Relaxed structures: Sr5Se4Te

Films of Sr5Se4Te with (001) faces were cut to different thicknesses. Each has the bulk's composition, and bare surfaces. The in-plane lattice was held at the bulk's, and all atoms relaxed.

Sr5Se4Te (I4/m), relaxed in r2SCAN+D3(BJ):
{"group": "I4/m", "cell": {"a": 9.995, "c": 6.338}, "sites": [["Se", "8h", 0.1026, 0.6992, 0], ["Sr", "2a", 0, 0, 0], ["Sr", "8h", 0.1047, 0.6906, 0.5], ["Te", "2b", 0, 0, 0.5]]}

The (001) surface of Sr5Se4Te (I4/m), 6.3 Å film, relaxed in HSE06:
20
Lattice="10.0483 0 0 0 10.0483 0 0 0 16.1476" pbc="T T F"
Te 0 0 6.152
Se 6.033 2.031 6.504
Se 2.031 4.016 6.504
Se 8.017 6.033 6.504
Se 4.016 8.017 6.504
Sr 3.1 1.044 6.583
Sr 9.004 3.1 6.583
Sr 1.044 6.948 6.583
Sr 6.948 9.004 6.583
Sr 5.024 5.024 6.666
Sr 0 0 9.481
Se 2.993 1.008 9.643
Sr 6.069 1.924 9.565
Se 9.04 2.993 9.643
Sr 1.924 3.98 9.565
Sr 8.124 6.069 9.565
Se 1.008 7.055 9.643
Sr 3.98 8.124 9.565
Se 7.055 9.04 9.643
Te 5.024 5.024 9.995

The (001) surface of Sr5Se4Te (I4/m), 6.3 Å film, relaxed in PBEsol:
20
Lattice="9.9259 0 0 0 9.9259 0 0 0 16.1476" pbc="T T F"
Te 0 0 6.178
Se 5.965 2.006 6.524
Se 2.006 3.961 6.524
Se 7.92 5.965 6.524
Se 3.961 7.92 6.524
Sr 3.064 1.029 6.595
Sr 8.897 3.064 6.595
Sr 1.029 6.862 6.595
Sr 6.862 8.897 6.595
Sr 4.963 4.963 6.68
Sr 0 0 9.467
Se 2.957 1.002 9.623
Sr 5.992 1.899 9.552
Se 8.924 2.957 9.623
Sr 1.899 3.934 9.552
Sr 8.027 5.992 9.552
Se 1.002 6.969 9.623
Sr 3.934 8.027 9.552
Se 6.969 8.924 9.623
Te 4.963 4.963 9.97

The (001) surface of Sr5Se4Te (I4/m), 6.3 Å film, relaxed in r2SCAN:
20
Lattice="10.0557 0 0 0 10.0557 0 0 0 16.1476" pbc="T T F"
Te 0 0 6.152
Se 6.038 2.033 6.508
Se 2.033 4.018 6.508
Se 8.023 6.038 6.508
Se 4.018 8.023 6.508
Sr 3.103 1.045 6.576
Sr 9.011 3.103 6.576
Sr 1.045 6.953 6.576
Sr 6.953 9.011 6.576
Sr 5.028 5.028 6.661
Sr 0 0 9.486
Se 2.995 1.01 9.64
Sr 6.072 1.925 9.571
Se 9.046 2.995 9.64
Sr 1.925 3.983 9.571
Sr 8.131 6.072 9.571
Se 1.01 7.061 9.64
Sr 3.983 8.131 9.571
Se 7.061 9.046 9.64
Te 5.028 5.028 9.996

The (001) surface of Sr5Se4Te (I4/m), 6.3 Å film, relaxed in r2SCAN+D3(BJ):
20
Lattice="9.9948 0 0 0 9.9948 0 0 0 16.1476" pbc="T T F"
Te 0 0 6.148
Se 6.004 2.021 6.51
Se 2.021 3.991 6.51
Se 7.974 6.004 6.51
Se 3.991 7.974 6.51
Sr 3.085 1.036 6.575
Sr 8.959 3.085 6.575
Sr 1.036 6.91 6.575
Sr 6.91 8.959 6.575
Sr 4.997 4.997 6.664
Sr 0 0 9.484
Se 2.977 1.006 9.637
Sr 6.034 1.912 9.573
Se 8.988 2.977 9.637
Sr 1.912 3.961 9.573
Sr 8.082 6.034 9.573
Se 1.006 7.018 9.637
Sr 3.961 8.082 9.573
Se 7.018 8.988 9.637
Te 4.997 4.997 10

The (001) surface of Sr5Se4Te (I4/m), 9.4 Å film, relaxed in HSE06:
30
Lattice="10.0483 0 0 0 10.0483 0 0 0 19.2952" pbc="T T F"
Te 0 0 6.255
Se 6.039 2.016 6.49
Se 2.016 4.009 6.49
Sr 5.024 5.024 6.458
Se 8.032 6.039 6.49
Se 4.009 8.032 6.49
Sr 3.104 1.046 6.575
Sr 9.003 3.104 6.575
Sr 1.046 6.944 6.575
Sr 6.944 9.003 6.575
Sr 0 0 9.648
Se 3.005 1.013 9.648
Sr 6.067 1.938 9.648
Se 9.036 3.005 9.648
Sr 1.938 3.981 9.648
Te 5.024 5.024 9.648
Sr 8.11 6.067 9.648
Se 1.013 7.043 9.648
Sr 3.981 8.11 9.648
Se 7.043 9.036 9.648
Sr 3.104 1.046 12.721
Sr 9.003 3.104 12.721
Sr 1.046 6.944 12.721
Sr 6.944 9.003 12.721
Se 6.039 2.016 12.805
Se 2.016 4.009 12.805
Sr 5.024 5.024 12.837
Se 8.032 6.039 12.805
Se 4.009 8.032 12.805
Te 0 0 13.04

The (001) surface of Sr5Se4Te (I4/m), 9.4 Å film, relaxed in PBEsol:
30
Lattice="9.9259 0 0 0 9.9259 0 0 0 19.2952" pbc="T T F"
Te 0 0 6.302
Se 5.971 1.994 6.53
Se 1.994 3.955 6.53
Sr 4.963 4.963 6.491
Se 7.932 5.971 6.53
Se 3.955 7.932 6.53
Sr 3.068 1.03 6.61
Sr 8.896 3.068 6.61
Sr 1.03 6.858 6.61
Sr 6.858 8.896 6.61
Sr 0 0 9.648
Se 2.969 1.005 9.648
Sr 5.992 1.913 9.648
Se 8.921 2.969 9.648
Sr 1.913 3.933 9.648
Te 4.963 4.963 9.648
Sr 8.013 5.992 9.648
Se 1.005 6.957 9.648
Sr 3.933 8.013 9.648
Se 6.957 8.921 9.648
Sr 3.068 1.03 12.686
Sr 8.896 3.068 12.686
Sr 1.03 6.858 12.686
Sr 6.858 8.896 12.686
Se 5.971 1.994 12.765
Se 1.994 3.955 12.765
Sr 4.963 4.963 12.804
Se 7.932 5.971 12.765
Se 3.955 7.932 12.765
Te 0 0 12.993

The (001) surface of Sr5Se4Te (I4/m), 9.4 Å film, relaxed in r2SCAN:
30
Lattice="10.0557 0 0 0 10.0557 0 0 0 19.2952" pbc="T T F"
Te 0 0 6.253
Se 6.044 2.018 6.491
Se 2.018 4.011 6.491
Sr 5.028 5.028 6.452
Se 8.038 6.044 6.491
Se 4.011 8.038 6.491
Sr 3.107 1.046 6.57
Sr 9.01 3.107 6.57
Sr 1.046 6.949 6.57
Sr 6.949 9.01 6.57
Sr 0 0 9.648
Se 3.008 1.014 9.648
Sr 6.071 1.939 9.648
Se 9.042 3.008 9.648
Sr 1.939 3.984 9.648
Te 5.028 5.028 9.648
Sr 8.117 6.071 9.648
Se 1.014 7.048 9.648
Sr 3.984 8.117 9.648
Se 7.048 9.042 9.648
Sr 3.107 1.046 12.725
Sr 9.01 3.107 12.725
Sr 1.046 6.949 12.725
Sr 6.949 9.01 12.725
Se 6.044 2.018 12.804
Se 2.018 4.011 12.804
Sr 5.028 5.028 12.843
Se 8.038 6.044 12.804
Se 4.011 8.038 12.804
Te 0 0 13.042

The (001) surface of Sr5Se4Te (I4/m), 9.4 Å film, relaxed in r2SCAN+D3(BJ):
30
Lattice="9.9948 0 0 0 9.9948 0 0 0 19.2952" pbc="T T F"
Te 0 0 6.261
Se 6.01 2.006 6.5
Se 2.006 3.985 6.5
Sr 4.997 4.997 6.458
Se 7.988 6.01 6.5
Se 3.985 7.988 6.5
Sr 3.089 1.038 6.576
Sr 8.957 3.089 6.576
Sr 1.038 6.906 6.576
Sr 6.906 8.957 6.576
Sr 0 0 9.648
Se 2.989 1.009 9.648
Sr 6.034 1.926 9.648
Se 8.985 2.989 9.648
Sr 1.926 3.961 9.648
Te 4.997 4.997 9.648
Sr 8.068 6.034 9.648
Se 1.009 7.006 9.648
Sr 3.961 8.068 9.648
Se 7.006 8.985 9.648
Sr 3.089 1.038 12.719
Sr 8.957 3.089 12.719
Sr 1.038 6.906 12.719
Sr 6.906 8.957 12.719
Se 6.01 2.006 12.795
Se 2.006 3.985 12.795
Sr 4.997 4.997 12.837
Se 7.988 6.01 12.795
Se 3.985 7.988 12.795
Te 0 0 13.034

The (001) surface of Sr5Se4Te (I4/m), 12.6 Å film, relaxed in HSE06:
40
Lattice="10.0483 0 0 0 10.0483 0 0 0 22.4427" pbc="T T F"
Te 0 0 6.164
Se 6.041 2.019 6.483
Se 2.019 4.007 6.483
Sr 5.024 5.024 6.481
Se 8.03 6.041 6.483
Se 4.007 8.03 6.483
Sr 3.109 1.047 6.563
Sr 9.001 3.109 6.563
Sr 1.047 6.94 6.563
Sr 6.94 9.001 6.563
Sr 0 0 9.513
Se 3.013 1.017 9.64
Sr 6.07 1.932 9.627
Se 9.031 3.013 9.64
Sr 1.932 3.978 9.627
Sr 8.116 6.07 9.627
Se 1.017 7.035 9.64
Sr 3.978 8.116 9.627
Se 7.035 9.031 9.64
Te 5.024 5.024 9.686
Te 0 0 12.756
Sr 3.092 1.046 12.816
Se 6.041 2.011 12.803
Sr 9.002 3.092 12.816
Se 2.011 4.007 12.803
Se 8.037 6.041 12.803
Sr 1.046 6.956 12.816
Se 4.007 8.037 12.803
Sr 6.956 9.002 12.816
Sr 5.024 5.024 12.93
Sr 6.071 1.916 15.88
Sr 1.916 3.977 15.88
Sr 8.133 6.071 15.88
Sr 3.977 8.133 15.88
Sr 0 0 15.961
Se 3.005 1.017 15.96
Se 9.031 3.005 15.96
Se 1.017 7.043 15.96
Se 7.043 9.031 15.96
Te 5.024 5.024 16.279

The (001) surface of Sr5Se4Te (I4/m), 12.6 Å film, relaxed in PBEsol:
40
Lattice="9.9259 0 0 0 9.9259 0 0 0 22.4427" pbc="T T F"
Te 0 0 6.222
Se 5.973 1.996 6.544
Se 1.996 3.953 6.544
Sr 4.963 4.963 6.534
Se 7.93 5.973 6.544
Se 3.953 7.93 6.544
Sr 3.072 1.032 6.618
Sr 8.894 3.072 6.618
Sr 1.032 6.854 6.618
Sr 6.854 8.894 6.618
Sr 0 0 9.531
Sr 5.995 1.907 9.65
Sr 1.907 3.931 9.65
Sr 8.019 5.995 9.65
Sr 3.931 8.019 9.65
Se 2.975 1.008 9.66
Se 8.918 2.975 9.66
Te 4.963 4.963 9.705
Se 1.008 6.951 9.66
Se 6.951 8.918 9.66
Te 0 0 12.738
Sr 3.056 1.032 12.793
Se 5.971 1.988 12.782
Sr 8.894 3.056 12.793
Se 1.988 3.955 12.782
Se 7.938 5.971 12.782
Sr 1.032 6.87 12.793
Se 3.955 7.938 12.782
Sr 6.87 8.894 12.793
Sr 4.963 4.963 12.911
Sr 5.995 1.891 15.825
Sr 1.891 3.931 15.825
Sr 8.035 5.995 15.825
Sr 3.931 8.035 15.825
Sr 0 0 15.909
Se 2.967 1.01 15.898
Se 8.916 2.967 15.898
Se 1.01 6.959 15.898
Se 6.959 8.916 15.898
Te 4.963 4.963 16.22

The (001) surface of Sr5Se4Te (I4/m), 12.6 Å film, relaxed in r2SCAN:
40
Lattice="10.0557 0 0 0 10.0557 0 0 0 22.4427" pbc="T T F"
Te 0 0 6.158
Se 6.046 2.021 6.484
Se 2.021 4.009 6.484
Sr 5.028 5.028 6.473
Se 8.035 6.046 6.484
Se 4.009 8.035 6.484
Sr 3.111 1.047 6.556
Sr 9.008 3.111 6.556
Sr 1.047 6.944 6.556
Sr 6.944 9.008 6.556
Sr 0 0 9.514
Se 3.015 1.018 9.638
Sr 6.074 1.933 9.628
Se 9.038 3.015 9.638
Sr 1.933 3.981 9.628
Sr 8.123 6.074 9.628
Se 1.018 7.041 9.638
Sr 3.981 8.123 9.628
Se 7.041 9.038 9.638
Te 5.028 5.028 9.684
Te 0 0 12.759
Sr 3.095 1.047 12.815
Se 6.046 2.013 12.805
Sr 9.009 3.095 12.815
Se 2.013 4.01 12.805
Se 8.043 6.046 12.805
Sr 1.047 6.961 12.815
Se 4.01 8.043 12.805
Sr 6.961 9.009 12.815
Sr 5.028 5.028 12.929
Sr 6.075 1.917 15.886
Sr 1.917 3.981 15.886
Sr 8.139 6.075 15.886
Sr 3.981 8.139 15.886
Sr 0 0 15.97
Se 3.007 1.018 15.959
Se 9.037 3.007 15.959
Se 1.018 7.048 15.959
Se 7.048 9.037 15.959
Te 5.028 5.028 16.285

The (001) surface of Sr5Se4Te (I4/m), 12.6 Å film, relaxed in r2SCAN+D3(BJ):
40
Lattice="9.9948 0 0 0 9.9948 0 0 0 22.4427" pbc="T T F"
Te 0 0 6.175
Se 6.012 2.009 6.503
Se 2.009 3.982 6.503
Sr 4.997 4.997 6.488
Se 7.986 6.012 6.503
Se 3.982 7.986 6.503
Sr 3.093 1.039 6.572
Sr 8.956 3.093 6.572
Sr 1.039 6.902 6.572
Sr 6.902 8.956 6.572
Sr 0 0 9.519
Se 2.996 1.013 9.646
Sr 6.037 1.921 9.638
Se 8.981 2.996 9.646
Sr 1.921 3.958 9.638
Sr 8.074 6.037 9.638
Se 1.013 6.999 9.646
Sr 3.958 8.074 9.638
Se 6.999 8.981 9.646
Te 4.997 4.997 9.691
Te 0 0 12.751
Sr 3.077 1.039 12.805
Se 6.011 2.001 12.796
Sr 8.956 3.077 12.805
Se 2.001 3.984 12.796
Se 7.993 6.011 12.796
Sr 1.039 6.918 12.805
Se 3.984 7.993 12.796
Sr 6.918 8.956 12.805
Sr 4.997 4.997 12.923
Se 2.989 1.015 15.94
Sr 6.036 1.904 15.87
Se 8.98 2.989 15.94
Sr 1.904 3.958 15.87
Sr 8.09 6.036 15.87
Se 1.015 7.006 15.94
Sr 3.958 8.09 15.87
Se 7.006 8.98 15.94
Sr 0 0 15.955
Te 4.997 4.997 16.268
